TaTi4N5 (P-6m2)

TaTi4N5 was derived from TaNb4N5 (P-6m2; itself made from NbN by substitution) by replacing Nb by Ti.

How was it computed?
PBEsol: plane-wave DFT (VASP), gave the structure
PET-OMat-S: machine-learned potential, relaxed for itself
MS2: meta-GGA DFT (VASP), at the PBEsol geometry

Computing times, on virtual CPUs of a shared server
Method | k-points | One run
PBEsol (VASP) | 14×14×3 | 5.4 min on 2 CPUs
MS2 (VASP) | 14×14×3 | 28 min on 4 CPUs
PET-OMat-S | n/a | under 1 s on 1 CPU
One run is the wall time to compute the 10-atom cell from scratch, at fixed geometry with those k-points, plus any analysis of its bands, orbitals and charges, which differs between methods.

The density of states is a broadened average over interpolated bands, and can be 20% or more from the value at the Fermi level itself. Bulk TaTi4N5 was computed with parallel spins. At its relaxed geometry under PBEsol, one antiparallel start ends within 15 meV per magnetic atom, so the true order is left open.

Where are the atoms?
The crystal is hexagonal (P-6m2). Its primitive cell in POSCAR format:
TaTi4N5
1.0
-2.8881 0 0
1.444 -2.5012 0
0 0 13.5653
N Ti Ta
5 4 1
Direct
0.3333 0.6667 0.8965
0.3333 0.6667 0.1035
0.3333 0.6667 0.3025
0.3333 0.6667 0.5
0.3333 0.6667 0.6975
0.6667 0.3333 0.2054
0.6667 0.3333 0.4017
0.6667 0.3333 0.5983
0.6667 0.3333 0.7946
0.6667 0.3333 0

What is known of its stability?
At 0 K, PET-OMat-S finds no imaginary vibration in a supercell of 40 atoms.

What does the calculation predict?
Property | PBEsol | PET-OMat-S | MS2
Formation energy (eV/atom) | −1.558 | −1.442 | n/a
Spin moment per atom (μB) | 0.16 | n/a | 0.29
Volume per atom (Å³) | 9.80 | 10.09 | n/a
Bulk modulus (GPa) | n/a | 268 | n/a
Density of states at E_F (states/eV per atom) | 0.67 | n/a | 0.38

It has no band gap in PBEsol, and the states at the Fermi level are mainly Ti d. In Quantum ESPRESSO, PBEsol converged to another spin state.